Relaxed structures: La6As2SbBi3

Biaxial strain was applied to La6As2SbBi3 in the (010) plane. Positive strain is tensile. Indices refer to the conventional cell of the ordered crystal (C2/m). On the hexagonal axes of the simpler crystal in which As and Sb aren't told apart, (010) is of the type {11-20}. The atoms and the rest of the lattice relaxed, so that the only stress is the imposed one.

La6As2SbBi3 (C2/m), relaxed in PBEsol (VASP):
{"group": "C2/m", "cell": {"a": 19.704, "b": 4.505, "c": 9.058, "beta": 103.61}, "sites": [["As", "4i", 0.1681, 0.5, 0.835], ["Bi", "2a", 0, 0, 0], ["Bi", "4i", 0.1643, 0.5, 0.3319], ["La", "4i", 0.0064, 0.5, 0.7507], ["La", "4i", 0.1674, 0, 0.5975], ["La", "4i", 0.1713, 0, 0.0724], ["Sb", "2c", 0, 0, 0.5]]}

La6As2SbBi3 (C2/m), -2% biaxial strain in the (010) plane, relaxed in r2SCAN (VASP):
{"group": "C2/m", "cell": {"a": 19.602, "b": 4.645, "c": 9.011, "beta": 103.51}, "sites": [["As", "4i", 0.1682, 0.5, 0.8351], ["Bi", "2a", 0, 0, 0], ["Bi", "4i", 0.1644, 0.5, 0.3318], ["La", "4i", 0.0064, 0.5, 0.7512], ["La", "4i", 0.1674, 0, 0.596], ["La", "4i", 0.1713, 0, 0.0735], ["Sb", "2c", 0, 0, 0.5]]}

La6As2SbBi3 (C2/m), -2% biaxial strain in the (010) plane, relaxed in PBEsol (VASP):
{"group": "C2/m", "cell": {"a": 19.31, "b": 4.576, "c": 8.877, "beta": 103.61}, "sites": [["As", "4i", 0.1681, 0.5, 0.8349], ["Bi", "2a", 0, 0, 0], ["Bi", "4i", 0.1639, 0.5, 0.3319], ["La", "4i", 0.0069, 0.5, 0.751], ["La", "4i", 0.1674, 0, 0.597], ["La", "4i", 0.1714, 0, 0.0729], ["Sb", "2c", 0, 0, 0.5]]}

La6As2SbBi3 (C2/m), -1% biaxial strain in the (010) plane, relaxed in r2SCAN (VASP):
{"group": "C2/m", "cell": {"a": 19.802, "b": 4.611, "c": 9.103, "beta": 103.51}, "sites": [["As", "4i", 0.1681, 0.5, 0.8354], ["Bi", "2a", 0, 0, 0], ["Bi", "4i", 0.1647, 0.5, 0.3321], ["La", "4i", 0.006, 0.5, 0.7511], ["La", "4i", 0.1674, 0, 0.5965], ["La", "4i", 0.1713, 0, 0.0734], ["Sb", "2c", 0, 0, 0.5]]}

La6As2SbBi3 (C2/m), -1% biaxial strain in the (010) plane, relaxed in PBEsol (VASP):
{"group": "C2/m", "cell": {"a": 19.507, "b": 4.541, "c": 8.967, "beta": 103.61}, "sites": [["As", "4i", 0.1681, 0.5, 0.835], ["Bi", "2a", 0, 0, 0], ["Bi", "4i", 0.1641, 0.5, 0.3319], ["La", "4i", 0.0067, 0.5, 0.7509], ["La", "4i", 0.1674, 0, 0.5972], ["La", "4i", 0.1714, 0, 0.0726], ["Sb", "2c", 0, 0, 0.5]]}

La6As2SbBi3 (C2/m), +1% biaxial strain in the (010) plane, relaxed in r2SCAN (VASP):
{"group": "C2/m", "cell": {"a": 20.202, "b": 4.545, "c": 9.287, "beta": 103.51}, "sites": [["As", "4i", 0.1681, 0.5, 0.8355], ["Bi", "2a", 0, 0, 0], ["Bi", "4i", 0.1651, 0.5, 0.3322], ["La", "4i", 0.0054, 0.5, 0.7507], ["La", "4i", 0.1674, 0, 0.5971], ["La", "4i", 0.1712, 0, 0.0728], ["Sb", "2c", 0, 0, 0.5]]}

La6As2SbBi3 (C2/m), +1% biaxial strain in the (010) plane, relaxed in PBEsol (VASP):
{"group": "C2/m", "cell": {"a": 19.901, "b": 4.471, "c": 9.148, "beta": 103.61}, "sites": [["As", "4i", 0.168, 0.5, 0.8351], ["Bi", "2a", 0, 0, 0], ["Bi", "4i", 0.1645, 0.5, 0.332], ["La", "4i", 0.0061, 0.5, 0.7505], ["La", "4i", 0.1674, 0, 0.5978], ["La", "4i", 0.1713, 0, 0.0721], ["Sb", "2c", 0, 0, 0.5]]}

La6As2SbBi3 (C2/m), +2% biaxial strain in the (010) plane, relaxed in r2SCAN (VASP):
{"group": "C2/m", "cell": {"a": 20.402, "b": 4.513, "c": 9.379, "beta": 103.51}, "sites": [["As", "4i", 0.1681, 0.5, 0.8356], ["Bi", "2a", 0, 0, 0], ["Bi", "4i", 0.1653, 0.5, 0.3322], ["La", "4i", 0.005, 0.5, 0.7506], ["La", "4i", 0.1675, 0, 0.5976], ["La", "4i", 0.1711, 0, 0.0723], ["Sb", "2c", 0, 0, 0.5]]}

La6As2SbBi3 (C2/m), +2% biaxial strain in the (010) plane, relaxed in PBEsol (VASP):
{"group": "C2/m", "cell": {"a": 20.098, "b": 4.435, "c": 9.239, "beta": 103.61}, "sites": [["As", "4i", 0.168, 0.5, 0.8352], ["Bi", "2a", 0, 0, 0], ["Bi", "4i", 0.1647, 0.5, 0.3321], ["La", "4i", 0.0057, 0.5, 0.7503], ["La", "4i", 0.1674, 0, 0.5982], ["La", "4i", 0.1712, 0, 0.0717], ["Sb", "2c", 0, 0, 0.5]]}

La6As2SbBi3 (C2/m), +2% biaxial strain in the (010) plane, other dimensions held, relaxed in r2SCAN (VASP):
{"group": "C2/m", "cell": {"a": 20.402, "b": 4.577, "c": 9.379, "beta": 103.51}, "sites": [["As", "4i", 0.1682, 0.5, 0.8357], ["Bi", "2a", 0, 0, 0], ["Bi", "4i", 0.1653, 0.5, 0.3322], ["La", "4i", 0.0052, 0.5, 0.7508], ["La", "4i", 0.1675, 0, 0.5972], ["La", "4i", 0.1713, 0, 0.0728], ["Sb", "2c", 0, 0, 0.5]]}

La6As2SbBi3 (C2/m), +2% biaxial strain in the (010) plane, other dimensions held, relaxed in PBEsol (VASP):
{"group": "C2/m", "cell": {"a": 20.098, "b": 4.505, "c": 9.239, "beta": 103.61}, "sites": [["As", "4i", 0.1681, 0.5, 0.8353], ["Bi", "2a", 0, 0, 0], ["Bi", "4i", 0.1647, 0.5, 0.332], ["La", "4i", 0.0059, 0.5, 0.7505], ["La", "4i", 0.1674, 0, 0.5979], ["La", "4i", 0.1713, 0, 0.0721], ["Sb", "2c", 0, 0, 0.5]]}
